Relaxed structures: Ba2SrCa

In Ba2SrCa, every Ca atom was replaced by Na or Sc. Each began in the structure of Ba2SrCa, and the atoms and the lattice relaxed within its symmetry.

Ba2SrCa (Cmm2), relaxed in vdW-DF3-opt1 (Quantum ESPRESSO):
{"group": "Cmm2", "cell": {"a": 4.908, "b": 6.433, "c": 12.789}, "sites": [["Ba", "2a", 0, 0, 0.9971], ["Ba", "2b", 0, 0.5, 0.7308], ["Ca", "2b", 0, 0.5, 0.2383], ["Sr", "2a", 0, 0, 0.4725]]}

Ba2SrCa (Cmm2), relaxed in optB88-vdW (VASP):
{"group": "Cmm2", "cell": {"a": 4.997, "b": 6.483, "c": 12.854}, "sites": [["Ba", "2a", 0, 0, 0.9978], ["Ba", "2b", 0, 0.5, 0.7303], ["Ca", "2b", 0, 0.5, 0.2387], ["Sr", "2a", 0, 0, 0.4719]]}

Ba2SrCa (Cmm2), relaxed in r2SCAN+SOC (our DFT code):
{"group": "Cmm2", "cell": {"a": 5.205, "b": 6.606, "c": 13.21}, "sites": [["Ba", "2a", 0, 0, 0.0004], ["Ba", "2b", 0, 0.5, 0.7287], ["Ca", "2b", 0, 0.5, 0.2402], ["Sr", "2a", 0, 0, 0.4694]]}

Ba2SrCa (Cmm2), relaxed in rev-vdW-DF2 (CP2K):
{"group": "Cmm2", "cell": {"a": 5.042, "b": 6.507, "c": 12.912}, "sites": [["Ba", "2a", 0, 0, 0.9983], ["Ba", "2b", 0, 0.5, 0.73], ["Ca", "2b", 0, 0.5, 0.2392], ["Sr", "2a", 0, 0, 0.4713]]}

Ba2SrNa (P4mm), relaxed in vdW-DF3-opt1 (Quantum ESPRESSO):
{"group": "P4mm", "cell": {"a": 4.398, "c": 10.619}, "sites": [["Ba", "1a", 0, 0, 0.9813], ["Ba", "1b", 0.5, 0.5, 0.2744], ["Na", "1b", 0.5, 0.5, 0.756], ["Sr", "1a", 0, 0, 0.5496]]}

Ba2SrNa (started in P4mm), relaxed in optB88-vdW (VASP):
{"group": "Cmm2", "cell": {"a": 6.297, "b": 6.3, "c": 10.613}, "sites": [["Ba", "2a", 0, 0, 0.9798], ["Ba", "2b", 0, 0.5, 0.2751], ["Na", "2b", 0, 0.5, 0.7556], ["Sr", "2a", 0, 0, 0.5509]]}

Ba2SrSc (P4mm), relaxed in optB88-vdW (VASP):
{"group": "P4mm", "cell": {"a": 4.24, "c": 10.181}, "sites": [["Ba", "1a", 0, 0, 0.9676], ["Ba", "1b", 0.5, 0.5, 0.2738], ["Sc", "1b", 0.5, 0.5, 0.7565], ["Sr", "1a", 0, 0, 0.5635]]}

Ba2SrSc (P4mm), relaxed in rev-vdW-DF2 (CP2K):
{"group": "P4mm", "cell": {"a": 4.258, "c": 10.244}, "sites": [["Ba", "1a", 0, 0, 0.967], ["Ba", "1b", 0.5, 0.5, 0.2738], ["Sc", "1b", 0.5, 0.5, 0.7567], ["Sr", "1a", 0, 0, 0.5638]]}

Ba2SrNa (Cmm2), held on the lattice of Ba2SrCa, relaxed in PBEsol (our DFT code):
{"group": "Cmm2", "cell": {"a": 4.973, "b": 6.463, "c": 12.849}, "sites": [["Ba", "2a", 0, 0, 0.001], ["Ba", "2b", 0, 0.5, 0.7297], ["Na", "2b", 0, 0.5, 0.2389], ["Sr", "2a", 0, 0, 0.4691]]}

Ba2SrNa (Cmm2), held on the lattice of Ba2SrCa, relaxed in optB88-vdW (VASP):
{"group": "Cmm2", "cell": {"a": 5.001, "b": 6.481, "c": 12.85}, "sites": [["Ba", "2a", 0, 0, 0.0026], ["Ba", "2b", 0, 0.5, 0.7293], ["Na", "2b", 0, 0.5, 0.2392], ["Sr", "2a", 0, 0, 0.4676]]}

Ba2SrNa (Cmm2), held on the lattice of Ba2SrCa, relaxed in r2SCAN+SOC (our DFT code):
{"group": "Cmm2", "cell": {"a": 5.231, "b": 6.593, "c": 13.179}, "sites": [["Ba", "2a", 0, 0, 0.006], ["Ba", "2b", 0, 0.5, 0.7278], ["Na", "2b", 0, 0.5, 0.2407], ["Sr", "2a", 0, 0, 0.4642]]}

Ba2SrNa (Cmm2), held on the lattice of Ba2SrCa, relaxed in rev-vdW-DF2 (CP2K):
{"group": "Cmm2", "cell": {"a": 5.049, "b": 6.503, "c": 12.902}, "sites": [["Ba", "2a", 0, 0, 0.0018], ["Ba", "2b", 0, 0.5, 0.7271], ["Na", "2b", 0, 0.5, 0.2431], ["Sr", "2a", 0, 0, 0.4667]]}
